Computed properties of ZrSnSi2O8 (P2/c)

ZrSnSi2O8 was built from ZrSiO4 (I41/a) by making a 2 + 2 superlattice of Zr and Sn (001) planes.

How was it computed?
VASP relaxed the cell in r2SCAN, with PBE PAW potentials (O, Si, Zr_sv, Sn_d), a 520 eV cutoff, Gaussian smearing of 0.02 eV. That geometry also served for the hybrid HSE06 (VASP). A copy was also relaxed with PBEsol (VASP).

Computing times, on virtual CPUs of a shared Intel Xeon server
Method | k-points | One run
r2SCAN (VASP) | 4×4×2 | 5.1 min on 2 CPUs
PBEsol (VASP) | 4×4×2 | 4.3 min on 1 CPU
DD-RSH-CAM (VASP) | 3×3×1 | 5 min on 16 CPUs
HSE06 (VASP) | 3×3×1 | 3.8 min on 16 CPUs
HSE06+BSE (VASP) | 4×4×2 | 20 min on 16 CPUs
One run is the wall time to compute the 24-atom cell from scratch, at fixed geometry with those k-points, plus any analysis of its bands, orbitals and charges, which differs between methods. One run of DD-RSH-CAM (VASP) leaves out the run for its permittivity. The time of a method with +BSE in its name includes its semilocal bands and screening, but not the run whose gap it borrows.

Optical values are for the mean permittivity over polarisations, from direct transitions, broadened by 0.1 eV or more, and lack excitons, local fields and phonons. They have a k-mesh of their own (6×6×4), which can leave them a few per cent off. For HSE06 they come from the transitions of r2SCAN, all moved by the difference between the direct gaps, which can jump by a few tenths of an eV where that gap changes its k-point or its bands. The onset of absorption is not the band gap. In tests on known crystals, it was typically 23% too low in PBEsol and 8% too low in r2SCAN, but 9% too high with the hybrid HSE06. In tests on transparent crystals, the index at 589 nm was typically 11% too high in PBEsol and 6% too high in r2SCAN, and 3 or 4% off with the hybrid HSE06.

Where are the atoms?
The crystal is monoclinic, P2/c (No. 13), with a = 4.707 Å, b = 10.629 Å, c = 4.706 Å, β = 90.0°. Its sites are O 4g (0.662, 0.2981, 0.008), 4g (0.162, 0.2012, 0.011), 4g (0.260, 0.0489, 0.586), 4g (0.242, 0.5481, 0.408); Si 2e (0, 0.1250, 3/4), 2f (1/2, 0.6255, 1/4); Sn 2f (1/2, 0.1247, 1/4); Zr 2e (0, 0.3756, 1/4).

What does the calculation predict?
Property | r2SCAN | HSE06 | PBEsol
Band gap (eV) | 3.45 | 4.51 | 2.73
Formation energy (eV/atom) | −2.848 | n/a | −2.691
Volume per atom (Å³) | 9.81 | n/a | 9.79
Onset of strong absorption (10 per μm), in eV | 4.56 | 5.53 | 3.87
Reflectance at 589 nm (%) | 11.7 | 10.4 | 14.3
Refractive index at 589 nm | 2.04 | 1.95 | 2.22

In r2SCAN the gap is nearly direct in this ordered cell; the valence edge is mainly O p; the conduction edge is mainly Sn s and O p. The hybrid DD-RSH-CAM in the program VASP disagrees on the band gap, giving 5.72 eV. Excitons were added by the Bethe-Salpeter equation (HSE06+BSE, in VASP), on r2SCAN bands moved rigidly to the gap of HSE06. The equation's k-mesh and limited bands can put its refractive index 5% off, or 10% near the absorption edge. HSE06's gap is often 1 to 3 eV too narrow in a wide-gap crystal, and about 1 eV in a thin film, which puts the excitons too low by as much, and an index up to 15% too high. In HSE06+BSE, the mean refractive index at 589 nm is 2.06.

What is known of its stability?
At 0 K, the machine-learned potential MACE-MPA-0+D3(BJ) finds no imaginary vibration at the zone centre.